Relaxed structures: C14H24Si2

Hydrostatic pressure was applied to C14H24Si2. The atoms and the lattice relaxed at each pressure.

C14H24Si2 (C2/m), at 0.5 GPa, relaxed in HSE06+D3 (VASP):
{"group": "C2/m", "cell": {"a": 13.723, "b": 10.356, "c": 5.501, "beta": 107.25}, "sites": [["C", "4h", 0, 0.3658, 0.5], ["C", "4i", 0.0376, 0, 0.4628], ["C", "4i", 0.2379, 0.5, 0.3284], ["C", "8j", 0.0451, 0.433, 0.7235], ["C", "8j", 0.1579, 0.149, 0.182], ["H", "4h", 0, 0.2611, 0.5], ["H", "4i", 0.1641, 0.5, 0.3659], ["H", "8j", 0.0796, 0.381, 0.8985], ["H", "8j", 0.1024, 0.1432, 0.9934], ["H", "8j", 0.1409, 0.2337, 0.2802], ["H", "8j", 0.2336, 0.1618, 0.1589], ["H", "8j", 0.2423, 0.4149, 0.2157], ["Si", "4i", 0.1558, 0, 0.37]]}

C14H24Si2 (C2/m), at 0.5 GPa, relaxed in rVV10 (our DFT code):
{"group": "C2/m", "cell": {"a": 13.631, "b": 10.318, "c": 5.453, "beta": 107.26}, "sites": [["C", "4h", 0, 0.3641, 0.5], ["C", "4i", 0.0377, 0, 0.4601], ["C", "4i", 0.2352, 0.5, 0.3291], ["C", "8j", 0.0464, 0.4322, 0.7269], ["C", "8j", 0.1581, 0.1512, 0.1726], ["H", "4h", 0, 0.2584, 0.5], ["H", "4i", 0.1603, 0.5, 0.3659], ["H", "8j", 0.0819, 0.3796, 0.9042], ["H", "8j", 0.1017, 0.1451, 0.9811], ["H", "8j", 0.1403, 0.2363, 0.2727], ["H", "8j", 0.2347, 0.1652, 0.1485], ["H", "8j", 0.2399, 0.4141, 0.2147], ["Si", "4i", 0.1567, 0, 0.3639]]}

C14H24Si2 (C2/m), at 0.5 GPa, relaxed in r2SCAN+D3(BJ) (our DFT code):
{"group": "C2/m", "cell": {"a": 13.592, "b": 10.307, "c": 5.446, "beta": 107.44}, "sites": [["C", "4h", 0, 0.3649, 0.5], ["C", "4i", 0.0376, 0, 0.4607], ["C", "4i", 0.2361, 0.5, 0.3282], ["C", "8j", 0.0457, 0.4325, 0.7265], ["C", "8j", 0.1581, 0.1502, 0.1767], ["H", "4h", 0, 0.2597, 0.5], ["H", "4i", 0.1612, 0.5, 0.3636], ["H", "8j", 0.0807, 0.3804, 0.9036], ["H", "8j", 0.1024, 0.1445, 0.9851], ["H", "8j", 0.14, 0.2347, 0.2758], ["H", "8j", 0.2347, 0.1645, 0.1552], ["H", "8j", 0.2409, 0.4146, 0.2146], ["Si", "4i", 0.1565, 0, 0.3659]]}

C14H24Si2 (C2/m), at 0.5 GPa, relaxed in r2SCAN+rVV10 (our DFT code):
{"group": "C2/m", "cell": {"a": 13.578, "b": 10.31, "c": 5.441, "beta": 107.47}, "sites": [["C", "4h", 0, 0.3648, 0.5], ["C", "4i", 0.0376, 0, 0.4606], ["C", "4i", 0.2358, 0.5, 0.3267], ["C", "8j", 0.0457, 0.4325, 0.7269], ["C", "8j", 0.1586, 0.1504, 0.1772], ["H", "4h", 0, 0.2596, 0.5], ["H", "4i", 0.1606, 0.5, 0.3612], ["H", "8j", 0.0806, 0.3803, 0.9045], ["H", "8j", 0.1031, 0.1447, 0.9846], ["H", "8j", 0.1401, 0.2348, 0.2765], ["H", "8j", 0.2356, 0.1651, 0.1571], ["H", "8j", 0.2409, 0.4146, 0.213], ["Si", "4i", 0.1568, 0, 0.3662]]}

C14H24Si2 (C2/m), at 1 GPa, relaxed in HSE06+D3 (VASP):
{"group": "C2/m", "cell": {"a": 13.564, "b": 10.246, "c": 5.435, "beta": 107.29}, "sites": [["C", "4h", 0, 0.3644, 0.5], ["C", "4i", 0.0377, 0, 0.4611], ["C", "4i", 0.2362, 0.5, 0.3278], ["C", "8j", 0.0457, 0.4323, 0.7261], ["C", "8j", 0.1586, 0.1508, 0.1772], ["H", "4h", 0, 0.2586, 0.5], ["H", "4i", 0.1612, 0.5, 0.3639], ["H", "8j", 0.0805, 0.3798, 0.9033], ["H", "8j", 0.1032, 0.1445, 0.9853], ["H", "8j", 0.1401, 0.2356, 0.2763], ["H", "8j", 0.2355, 0.1651, 0.1566], ["H", "8j", 0.2412, 0.4141, 0.2143], ["Si", "4i", 0.1569, 0, 0.3664]]}

C14H24Si2 (C2/m), at 1 GPa, relaxed in rVV10 (our DFT code):
{"group": "C2/m", "cell": {"a": 13.492, "b": 10.232, "c": 5.395, "beta": 107.34}, "sites": [["C", "4h", 0, 0.363, 0.5], ["C", "4i", 0.0376, 0, 0.4579], ["C", "4i", 0.2341, 0.5, 0.3287], ["C", "8j", 0.047, 0.4316, 0.7293], ["C", "8j", 0.1584, 0.1527, 0.1678], ["H", "4h", 0, 0.2564, 0.5], ["H", "4i", 0.158, 0.5, 0.3635], ["H", "8j", 0.0828, 0.3787, 0.9086], ["H", "8j", 0.1022, 0.1462, 0.9732], ["H", "8j", 0.1391, 0.2377, 0.2689], ["H", "8j", 0.2361, 0.1683, 0.1465], ["H", "8j", 0.2394, 0.4134, 0.2138], ["Si", "4i", 0.1574, 0, 0.36]]}

C14H24Si2 (C2/m), at 1 GPa, relaxed in r2SCAN+D3(BJ) (our DFT code):
{"group": "C2/m", "cell": {"a": 13.437, "b": 10.212, "c": 5.382, "beta": 107.47}, "sites": [["C", "4h", 0, 0.3636, 0.5], ["C", "4i", 0.0375, 0, 0.4584], ["C", "4i", 0.2348, 0.5, 0.3279], ["C", "8j", 0.0464, 0.4319, 0.729], ["C", "8j", 0.1587, 0.1519, 0.1714], ["H", "4h", 0, 0.2575, 0.5], ["H", "4i", 0.1586, 0.5, 0.3611], ["H", "8j", 0.0817, 0.3793, 0.9082], ["H", "8j", 0.1032, 0.1458, 0.9764], ["H", "8j", 0.139, 0.2363, 0.2716], ["H", "8j", 0.2365, 0.1678, 0.1529], ["H", "8j", 0.2404, 0.4139, 0.2137], ["Si", "4i", 0.1574, 0, 0.3616]]}

C14H24Si2 (C2/m), at 1 GPa, relaxed in r2SCAN+rVV10 (our DFT code):
{"group": "C2/m", "cell": {"a": 13.425, "b": 10.216, "c": 5.378, "beta": 107.5}, "sites": [["C", "4h", 0, 0.3636, 0.5], ["C", "4i", 0.0375, 0, 0.4582], ["C", "4i", 0.2346, 0.5, 0.3264], ["C", "8j", 0.0464, 0.4319, 0.7294], ["C", "8j", 0.1592, 0.1521, 0.1721], ["H", "4h", 0, 0.2574, 0.5], ["H", "4i", 0.1581, 0.5, 0.3586], ["H", "8j", 0.0816, 0.3793, 0.909], ["H", "8j", 0.1039, 0.1461, 0.9763], ["H", "8j", 0.139, 0.2363, 0.2726], ["H", "8j", 0.2373, 0.1685, 0.1549], ["H", "8j", 0.2404, 0.4139, 0.2121], ["Si", "4i", 0.1577, 0, 0.362]]}

C14H24Si2 (C2/m), at 1.5 GPa, relaxed in HSE06+D3 (VASP):
{"group": "C2/m", "cell": {"a": 13.427, "b": 10.164, "c": 5.38, "beta": 107.31}, "sites": [["C", "4h", 0, 0.3633, 0.5], ["C", "4i", 0.0377, 0, 0.4594], ["C", "4i", 0.2348, 0.5, 0.3278], ["C", "8j", 0.0461, 0.4318, 0.7283], ["C", "8j", 0.1591, 0.1522, 0.1727], ["H", "4h", 0, 0.2567, 0.5], ["H", "4i", 0.1589, 0.5, 0.3625], ["H", "8j", 0.0813, 0.3789, 0.9072], ["H", "8j", 0.1037, 0.1455, 0.9782], ["H", "8j", 0.1393, 0.2369, 0.2729], ["H", "8j", 0.237, 0.1678, 0.1542], ["H", "8j", 0.2404, 0.4134, 0.2137], ["Si", "4i", 0.1577, 0, 0.3629]]}

C14H24Si2 (C2/m), at 1.5 GPa, relaxed in rVV10 (our DFT code):
{"group": "C2/m", "cell": {"a": 13.37, "b": 10.165, "c": 5.348, "beta": 107.4}, "sites": [["C", "4h", 0, 0.3621, 0.5], ["C", "4i", 0.0374, 0, 0.456], ["C", "4i", 0.2332, 0.5, 0.3284], ["C", "8j", 0.0473, 0.4312, 0.7313], ["C", "8j", 0.1588, 0.1539, 0.1641], ["H", "4h", 0, 0.2548, 0.5], ["H", "4i", 0.1561, 0.5, 0.3612], ["H", "8j", 0.0833, 0.378, 0.9122], ["H", "8j", 0.1028, 0.1471, 0.9668], ["H", "8j", 0.1382, 0.2387, 0.2659], ["H", "8j", 0.2374, 0.1708, 0.1454], ["H", "8j", 0.2392, 0.4129, 0.2131], ["Si", "4i", 0.1581, 0, 0.3568]]}

C14H24Si2 (C2/m), at 1.5 GPa, relaxed in r2SCAN+D3(BJ) (our DFT code):
{"group": "C2/m", "cell": {"a": 13.301, "b": 10.136, "c": 5.334, "beta": 107.54}, "sites": [["C", "4h", 0, 0.3626, 0.5], ["C", "4i", 0.0374, 0, 0.4564], ["C", "4i", 0.2337, 0.5, 0.3271], ["C", "8j", 0.047, 0.4315, 0.731], ["C", "8j", 0.1593, 0.1532, 0.1678], ["H", "4h", 0, 0.2557, 0.5], ["H", "4i", 0.1564, 0.5, 0.3577], ["H", "8j", 0.0826, 0.3785, 0.9117], ["H", "8j", 0.1039, 0.1469, 0.97], ["H", "8j", 0.1381, 0.2375, 0.2687], ["H", "8j", 0.2381, 0.1706, 0.1522], ["H", "8j", 0.2401, 0.4134, 0.2127], ["Si", "4i", 0.1582, 0, 0.3584]]}

C14H24Si2 (C2/m), at 1.5 GPa, relaxed in r2SCAN+rVV10 (our DFT code):
{"group": "C2/m", "cell": {"a": 13.294, "b": 10.142, "c": 5.331, "beta": 107.55}, "sites": [["C", "4h", 0, 0.3626, 0.5], ["C", "4i", 0.0375, 0, 0.4563], ["C", "4i", 0.2336, 0.5, 0.3253], ["C", "8j", 0.0469, 0.4315, 0.7313], ["C", "8j", 0.1598, 0.1535, 0.1688], ["H", "4h", 0, 0.2557, 0.5], ["H", "4i", 0.1559, 0.5, 0.355], ["H", "8j", 0.0825, 0.3785, 0.9125], ["H", "8j", 0.1048, 0.1472, 0.9701], ["H", "8j", 0.1382, 0.2375, 0.2699], ["H", "8j", 0.239, 0.1713, 0.1546], ["H", "8j", 0.2402, 0.4133, 0.2109], ["Si", "4i", 0.1585, 0, 0.359]]}

C14H24Si2 (C2/m), at 2 GPa, relaxed in HSE06+D3 (VASP) (doubtful: two programs disagree under rVV10):
{"group": "C2/m", "cell": {"a": 13.306, "b": 10.092, "c": 5.341, "beta": 107.43}, "sites": [["C", "4h", 0, 0.3623, 0.5], ["C", "4i", 0.0377, 0, 0.4578], ["C", "4i", 0.2337, 0.5, 0.3267], ["C", "8j", 0.0467, 0.4313, 0.73], ["C", "8j", 0.1596, 0.1534, 0.1699], ["H", "4h", 0, 0.255, 0.5], ["H", "4i", 0.1567, 0.5, 0.3592], ["H", "8j", 0.0822, 0.3781, 0.9103], ["H", "8j", 0.1042, 0.1465, 0.9731], ["H", "8j", 0.1387, 0.2381, 0.2707], ["H", "8j", 0.2384, 0.1702, 0.1537], ["H", "8j", 0.24, 0.4129, 0.2125], ["Si", "4i", 0.1585, 0, 0.3605]]}

C14H24Si2 (C2/m), at 2 GPa, relaxed in rVV10 (our DFT code) (doubtful: two programs disagree under rVV10):
{"group": "C2/m", "cell": {"a": 13.258, "b": 10.104, "c": 5.315, "beta": 107.51}, "sites": [["C", "4h", 0, 0.3613, 0.5], ["C", "4i", 0.0373, 0, 0.4542], ["C", "4i", 0.2325, 0.5, 0.3272], ["C", "8j", 0.0478, 0.4308, 0.7327], ["C", "8j", 0.1593, 0.155, 0.1618], ["H", "4h", 0, 0.2534, 0.5], ["H", "4i", 0.1542, 0.5, 0.3572], ["H", "8j", 0.0841, 0.3774, 0.9149], ["H", "8j", 0.1035, 0.148, 0.9621], ["H", "8j", 0.1373, 0.2396, 0.2639], ["H", "8j", 0.2388, 0.1731, 0.1461], ["H", "8j", 0.2393, 0.4125, 0.2121], ["Si", "4i", 0.1587, 0, 0.3545]]}

C14H24Si2 (C2/m), at 2 GPa, relaxed in r2SCAN+D3(BJ) (our DFT code) (doubtful: two programs disagree under rVV10):
{"group": "C2/m", "cell": {"a": 13.187, "b": 10.074, "c": 5.294, "beta": 107.59}, "sites": [["C", "4h", 0, 0.3618, 0.5], ["C", "4i", 0.0373, 0, 0.4547], ["C", "4i", 0.2329, 0.5, 0.3262], ["C", "8j", 0.0474, 0.4311, 0.7327], ["C", "8j", 0.1599, 0.1544, 0.1651], ["H", "4h", 0, 0.2543, 0.5], ["H", "4i", 0.1545, 0.5, 0.3545], ["H", "8j", 0.0833, 0.3779, 0.9148], ["H", "8j", 0.1048, 0.148, 0.9649], ["H", "8j", 0.1374, 0.2384, 0.2667], ["H", "8j", 0.2396, 0.173, 0.1522], ["H", "8j", 0.24, 0.4129, 0.2116], ["Si", "4i", 0.1589, 0, 0.3559]]}

C14H24Si2 (C2/m), at 2 GPa, relaxed in r2SCAN+rVV10 (our DFT code):
{"group": "C2/m", "cell": {"a": 13.181, "b": 10.082, "c": 5.292, "beta": 107.6}, "sites": [["C", "4h", 0, 0.3618, 0.5], ["C", "4i", 0.0373, 0, 0.4546], ["C", "4i", 0.2328, 0.5, 0.3244], ["C", "8j", 0.0474, 0.4311, 0.733], ["C", "8j", 0.1605, 0.1546, 0.1663], ["H", "4h", 0, 0.2542, 0.5], ["H", "4i", 0.154, 0.5, 0.3518], ["H", "8j", 0.0832, 0.3779, 0.9155], ["H", "8j", 0.1056, 0.1483, 0.9652], ["H", "8j", 0.1375, 0.2383, 0.2681], ["H", "8j", 0.2402, 0.4129, 0.2098], ["H", "8j", 0.2405, 0.1736, 0.1548], ["Si", "4i", 0.1592, 0, 0.3565]]}
